Relaxed structures: MgZn3SSe3

In MgZn3SSe3, a fraction x of the Se atoms was replaced by Te. Every composition used one cell of 8 atoms with 3 of these sites, and the atoms and the lattice relaxed.

MgZn3STeSe2 (Pmm2), relaxed in PBEsol:
{"group": "Pmm2", "cell": {"a": 4.04, "b": 8.257, "c": 5.681}, "sites": [["Mg", "1d", 0.5, 0.5, 0.4552], ["S", "1a", 0, 0, 0.7465], ["Se", "2h", 0.5, 0.2257, 0.2466], ["Te", "1b", 0, 0.5, 0.7765], ["Zn", "1c", 0.5, 0, 0.5261], ["Zn", "2g", 0, 0.2217, 0.0013]]}

MgZn3STe2Se (Pmm2), relaxed in PBEsol:
{"group": "Pmm2", "cell": {"a": 4.162, "b": 8.306, "c": 5.84}, "sites": [["Mg", "1d", 0.5, 0.5, 0.5252], ["S", "1a", 0, 0, 0.7397], ["Se", "1b", 0, 0.5, 0.7751], ["Te", "2h", 0.5, 0.2391, 0.2408], ["Zn", "1c", 0.5, 0, 0.5287], ["Zn", "2g", 0, 0.232, 0.9749]]}

MgZn3STe3 (Pmm2), relaxed in r2SCAN:
{"group": "Pmm2", "cell": {"a": 4.252, "b": 8.606, "c": 5.959}, "sites": [["Mg", "1d", 0.5, 0.5, 0.4882], ["S", "1a", 0, 0, 0.744], ["Te", "1b", 0, 0.5, 0.7763], ["Te", "2h", 0.5, 0.2297, 0.2441], ["Zn", "1c", 0.5, 0, 0.5367], ["Zn", "2g", 0, 0.2203, 0.9834]]}

MgZn3STe3 (Pmm2), relaxed in PBEsol:
{"group": "Pmm2", "cell": {"a": 4.216, "b": 8.552, "c": 5.92}, "sites": [["Mg", "1d", 0.5, 0.5, 0.4873], ["S", "1a", 0, 0, 0.7429], ["Te", "1b", 0, 0.5, 0.7797], ["Te", "2h", 0.5, 0.2285, 0.2434], ["Zn", "1c", 0.5, 0, 0.5378], ["Zn", "2g", 0, 0.2197, 0.9828]]}
